Relaxed structures: In4As3Sb

Biaxial strain was applied to In4As3Sb in the (0001) plane. Positive strain is tensile. Indices refer to the conventional cell of the ordered crystal (R3m). On the cubic axes of the simpler crystal in which As and Sb aren't told apart, (0001) is of the type {111}. The atoms and the rest of the lattice relaxed, so that the only stress is the imposed one.

In4As3Sb (R3m), relaxed in N12 (VASP):
{"group": "R3m", "cell": {"a": 4.38, "c": 42.967}, "sites": [["As", "3a", 0, 0, 0.2476], ["As", "3a", 0, 0, 0.5001], ["As", "3a", 0, 0, 0.7525], ["In", "3a", 0, 0, 0.1862], ["In", "3a", 0, 0, 0.4387], ["In", "3a", 0, 0, 0.6914], ["In", "3a", 0, 0, 0.9339], ["Sb", "3a", 0, 0, 0.9995]]}

In4As3Sb (R3m), relaxed in r2SCAN+SOC (our DFT code):
{"group": "R3m", "cell": {"a": 4.398, "c": 43.154}, "sites": [["As", "3a", 0, 0, 0.2477], ["As", "3a", 0, 0, 0.5001], ["As", "3a", 0, 0, 0.7525], ["In", "3a", 0, 0, 0.1862], ["In", "3a", 0, 0, 0.4387], ["In", "3a", 0, 0, 0.6914], ["In", "3a", 0, 0, 0.9339], ["Sb", "3a", 0, 0, 0.9995]]}

In4As3Sb (R3m), -0.5% biaxial strain in the (0001) plane, relaxed in r2SCAN (our DFT code):
{"group": "R3m", "cell": {"a": 4.377, "c": 43.287}, "sites": [["As", "3a", 0, 0, 0.2476], ["As", "3a", 0, 0, 0.5], ["As", "3a", 0, 0, 0.7525], ["In", "3a", 0, 0, 0.1863], ["In", "3a", 0, 0, 0.4388], ["In", "3a", 0, 0, 0.6916], ["In", "3a", 0, 0, 0.934], ["Sb", "3a", 0, 0, 0.9994]]}

In4As3Sb (R3m), -0.5% biaxial strain in the (0001) plane, relaxed in PBEsol (our DFT code):
{"group": "R3m", "cell": {"a": 4.359, "c": 43.101}, "sites": [["As", "3a", 0, 0, 0.2476], ["As", "3a", 0, 0, 0.5], ["As", "3a", 0, 0, 0.7524], ["In", "3a", 0, 0, 0.1863], ["In", "3a", 0, 0, 0.4388], ["In", "3a", 0, 0, 0.6915], ["In", "3a", 0, 0, 0.934], ["Sb", "3a", 0, 0, 0.9993]]}

In4As3Sb (R3m), -0.5% biaxial strain in the (0001) plane, relaxed in N12 (VASP):
{"group": "R3m", "cell": {"a": 4.358, "c": 43.086}, "sites": [["As", "3a", 0, 0, 0.2475], ["As", "3a", 0, 0, 0.5], ["As", "3a", 0, 0, 0.7524], ["In", "3a", 0, 0, 0.1863], ["In", "3a", 0, 0, 0.4388], ["In", "3a", 0, 0, 0.6915], ["In", "3a", 0, 0, 0.934], ["Sb", "3a", 0, 0, 0.9994]]}

In4As3Sb (R3m), -0.5% biaxial strain in the (0001) plane, relaxed in r2SCAN+SOC (our DFT code):
{"group": "R3m", "cell": {"a": 4.376, "c": 43.281}, "sites": [["As", "3a", 0, 0, 0.2476], ["As", "3a", 0, 0, 0.5], ["As", "3a", 0, 0, 0.7525], ["In", "3a", 0, 0, 0.1863], ["In", "3a", 0, 0, 0.4388], ["In", "3a", 0, 0, 0.6916], ["In", "3a", 0, 0, 0.934], ["Sb", "3a", 0, 0, 0.9993]]}

In4As3Sb (R3m), -1% biaxial strain in the (0001) plane, relaxed in r2SCAN (our DFT code):
{"group": "R3m", "cell": {"a": 4.355, "c": 43.416}, "sites": [["As", "3a", 0, 0, 0.2476], ["As", "3a", 0, 0, 0.5001], ["As", "3a", 0, 0, 0.7525], ["In", "3a", 0, 0, 0.0659], ["In", "3a", 0, 0, 0.3083], ["In", "3a", 0, 0, 0.5611], ["In", "3a", 0, 0, 0.8136], ["Sb", "3a", 0, 0, 0.0008]]}

In4As3Sb (R3m), -1% biaxial strain in the (0001) plane, relaxed in PBEsol (our DFT code):
{"group": "R3m", "cell": {"a": 4.337, "c": 43.237}, "sites": [["As", "3a", 0, 0, 0.2475], ["As", "3a", 0, 0, 0.4999], ["As", "3a", 0, 0, 0.7523], ["In", "3a", 0, 0, 0.1864], ["In", "3a", 0, 0, 0.4389], ["In", "3a", 0, 0, 0.6917], ["In", "3a", 0, 0, 0.9341], ["Sb", "3a", 0, 0, 0.9992]]}

In4As3Sb (R3m), -1% biaxial strain in the (0001) plane, relaxed in N12 (VASP):
{"group": "R3m", "cell": {"a": 4.336, "c": 43.208}, "sites": [["As", "3a", 0, 0, 0.2475], ["As", "3a", 0, 0, 0.4999], ["As", "3a", 0, 0, 0.7523], ["In", "3a", 0, 0, 0.1864], ["In", "3a", 0, 0, 0.4389], ["In", "3a", 0, 0, 0.6917], ["In", "3a", 0, 0, 0.9341], ["Sb", "3a", 0, 0, 0.9993]]}

In4As3Sb (R3m), -1% biaxial strain in the (0001) plane, relaxed in r2SCAN+SOC (our DFT code):
{"group": "R3m", "cell": {"a": 4.354, "c": 43.41}, "sites": [["As", "3a", 0, 0, 0.2476], ["As", "3a", 0, 0, 0.5001], ["As", "3a", 0, 0, 0.7525], ["In", "3a", 0, 0, 0.0659], ["In", "3a", 0, 0, 0.3083], ["In", "3a", 0, 0, 0.5611], ["In", "3a", 0, 0, 0.8136], ["Sb", "3a", 0, 0, 0.0008]]}

In4As3Sb (R3m), -1.5% biaxial strain in the (0001) plane, relaxed in r2SCAN (our DFT code):
{"group": "R3m", "cell": {"a": 4.333, "c": 43.546}, "sites": [["As", "3a", 0, 0, 0.2474], ["As", "3a", 0, 0, 0.4998], ["As", "3a", 0, 0, 0.7523], ["In", "3a", 0, 0, 0.1865], ["In", "3a", 0, 0, 0.439], ["In", "3a", 0, 0, 0.6918], ["In", "3a", 0, 0, 0.9342], ["Sb", "3a", 0, 0, 0.9991]]}

In4As3Sb (R3m), -1.5% biaxial strain in the (0001) plane, relaxed in PBEsol (our DFT code):
{"group": "R3m", "cell": {"a": 4.315, "c": 43.38}, "sites": [["As", "3a", 0, 0, 0.2474], ["As", "3a", 0, 0, 0.4998], ["As", "3a", 0, 0, 0.7523], ["In", "3a", 0, 0, 0.1866], ["In", "3a", 0, 0, 0.439], ["In", "3a", 0, 0, 0.6918], ["In", "3a", 0, 0, 0.9342], ["Sb", "3a", 0, 0, 0.999]]}

In4As3Sb (R3m), -1.5% biaxial strain in the (0001) plane, relaxed in N12 (VASP):
{"group": "R3m", "cell": {"a": 4.314, "c": 43.332}, "sites": [["As", "3a", 0, 0, 0.2474], ["As", "3a", 0, 0, 0.4998], ["As", "3a", 0, 0, 0.7523], ["In", "3a", 0, 0, 0.1865], ["In", "3a", 0, 0, 0.439], ["In", "3a", 0, 0, 0.6918], ["In", "3a", 0, 0, 0.9341], ["Sb", "3a", 0, 0, 0.9991]]}

In4As3Sb (R3m), -1.5% biaxial strain in the (0001) plane, relaxed in r2SCAN+SOC (our DFT code):
{"group": "R3m", "cell": {"a": 4.332, "c": 43.541}, "sites": [["As", "3a", 0, 0, 0.2477], ["As", "3a", 0, 0, 0.5002], ["As", "3a", 0, 0, 0.7527], ["In", "3a", 0, 0, 0.0658], ["In", "3a", 0, 0, 0.3082], ["In", "3a", 0, 0, 0.561], ["In", "3a", 0, 0, 0.8135], ["Sb", "3a", 0, 0, 0.0009]]}

In4As3Sb (R3m), -1.5% biaxial strain in the (0001) plane, relaxed in LDA (CP2K):
{"group": "R3m", "cell": {"a": 4.286, "c": 43.053}, "sites": [["As", "3a", 0, 0, 0.2478], ["As", "3a", 0, 0, 0.5002], ["As", "3a", 0, 0, 0.7525], ["In", "3a", 0, 0, 0.0657], ["In", "3a", 0, 0, 0.3083], ["In", "3a", 0, 0, 0.5611], ["In", "3a", 0, 0, 0.8134], ["Sb", "3a", 0, 0, 0.0009]]}

In4As3Sb (R3m), -1.5% biaxial strain in the (0001) plane, other dimensions held, relaxed in r2SCAN (our DFT code):
{"group": "R3m", "cell": {"a": 4.333, "c": 43.16}, "sites": [["As", "3a", 0, 0, 0.2475], ["As", "3a", 0, 0, 0.4999], ["As", "3a", 0, 0, 0.7524], ["In", "3a", 0, 0, 0.1864], ["In", "3a", 0, 0, 0.4389], ["In", "3a", 0, 0, 0.6917], ["In", "3a", 0, 0, 0.934], ["Sb", "3a", 0, 0, 0.9991]]}

In4As3Sb (R3m), -1.5% biaxial strain in the (0001) plane, other dimensions held, relaxed in PBEsol (our DFT code):
{"group": "R3m", "cell": {"a": 4.315, "c": 42.967}, "sites": [["As", "3a", 0, 0, 0.2475], ["As", "3a", 0, 0, 0.4999], ["As", "3a", 0, 0, 0.7524], ["In", "3a", 0, 0, 0.1864], ["In", "3a", 0, 0, 0.4389], ["In", "3a", 0, 0, 0.6917], ["In", "3a", 0, 0, 0.9341], ["Sb", "3a", 0, 0, 0.9991]]}

In4As3Sb (R3m), -1.5% biaxial strain in the (0001) plane, other dimensions held, relaxed in N12 (VASP):
{"group": "R3m", "cell": {"a": 4.314, "c": 42.967}, "sites": [["As", "3a", 0, 0, 0.2475], ["As", "3a", 0, 0, 0.4999], ["As", "3a", 0, 0, 0.7524], ["In", "3a", 0, 0, 0.1864], ["In", "3a", 0, 0, 0.4389], ["In", "3a", 0, 0, 0.6917], ["In", "3a", 0, 0, 0.934], ["Sb", "3a", 0, 0, 0.9992]]}

In4As3Sb (R3m), -1.5% biaxial strain in the (0001) plane, other dimensions held, relaxed in r2SCAN+SOC (our DFT code):
{"group": "R3m", "cell": {"a": 4.332, "c": 43.153}, "sites": [["As", "3a", 0, 0, 0.2476], ["As", "3a", 0, 0, 0.5001], ["As", "3a", 0, 0, 0.7525], ["In", "3a", 0, 0, 0.066], ["In", "3a", 0, 0, 0.3083], ["In", "3a", 0, 0, 0.5611], ["In", "3a", 0, 0, 0.8136], ["Sb", "3a", 0, 0, 0.0009]]}
